Orthorhombic BaNiAl4O8 from first principles

The starting structure is that of BaCaGa4O8 (Imm2), with Ca replaced by Ni, and Ga replaced by Al.

Method
VASP relaxed the atoms and the lattice in PBE+U, with PBE PAW potentials (O, Al, Ni_pv, Ba_sv_GW), a 520 eV cutoff, Gaussian smearing of 0.05 eV, U = 6.2 eV on Ni d and 5×5×5 k-points along the computed cell's own vectors. r2SCAN was run once at that geometry, with no U, from the same starting spins. The spins are collinear and spin–orbit coupling is left out, so no moment has an orbital part. An atom's moment is the part within a sphere round it, so the atoms' moments needn't add up to the cell's. In a test, such moments on V to Ni lay typically 0.2 to 0.4 μB from measured ordered moments. In a test, a search of spin orders like the one below ended with antiparallel spins for three in four known antiferromagnets, and with parallel ones for seven in eight ferromagnets.

Computing times, on virtual CPUs of a shared Intel Xeon server
Method | k-points | Work | Runs | Total CPU time
PBE+U (VASP) | 5×5×5 | 1 cell of 14 atoms, relaxed | 7 | 3.2 h
r2SCAN (VASP) | 5×5×5 | 1 cell of 14 atoms, fixed geometry | 1 | 28 min
A total includes any relaxation, mostly from another method's geometry, and further runs for band edges, spin states, other properties or references, whose cells and meshes can differ.

A machine-learned potential finds that the relaxed structure, once disturbed, distorts and gains about 24 meV per atom or more. The PBE+U formation energy is against the pure elements, each relaxed by the same method but with no U on Ni. It includes the fitted corrections of Wang et al. (2021) that the Materials Project uses: −0.687 eV for each O and −2.541 eV for each Ni. In a test on known compounds, such values lay typically 0.05 eV per atom from measured enthalpies, and over 0.18 in one case of ten. It doesn't show whether the crystal is stable against other compounds.

Structure
The crystal is orthorhombic, Imm2 (No. 44), with a = 7.942 Å, b = 8.977 Å, c = 4.915 Å. These and the sites are of the conventional cell, and the computed one has 14 atoms.

Element | Site | Position | Spin moment in PBE+U (μB) | Spin moment in r2SCAN (μB)
O | 8e | 0.3020, 0.1715, 0.1029 | 0.02 | 0.03
O | 4c | 0.1867, 0, 0.5519 | 0.00 | 0.00
O | 4d | 0, 0.3398, 0.1024 | 0.03 | 0.06
Al | 8e | 0.2928, 0.1645, 0.4652 | 0.00 | 0.00
Ni | 2b | 0, 1/2, 0.4232 | 1.82 | 1.70
Ba | 2a | 0, 0, 0.0153 | 0.00 | 0.00

Results
Net spin moment of the 14-atom cell: PBE+U gives 2.00 μB, r2SCAN gives 2.00 μB
Formation energy: PBE+U gives −3.013 eV/atom
Volume: PBE+U gives 12.52 Å³ per atom

In PBE+U the state given has parallel spins, and a gap at the computed k-points. Its spins started with sizes of 3 μB on Ni. The crystal was first relaxed from a start with parallel spins, and two other patterns of signs were then tried at that geometry. The first state is the one given. The nearest other had antiparallel spins that cancel, and lay within 1 meV per atom of Ni of it, above or below. So small a difference leaves the true order open. The relaxation kept the symmetry of the atoms and their starting spins. Any distortions of under 0.02 Å were then averaged out.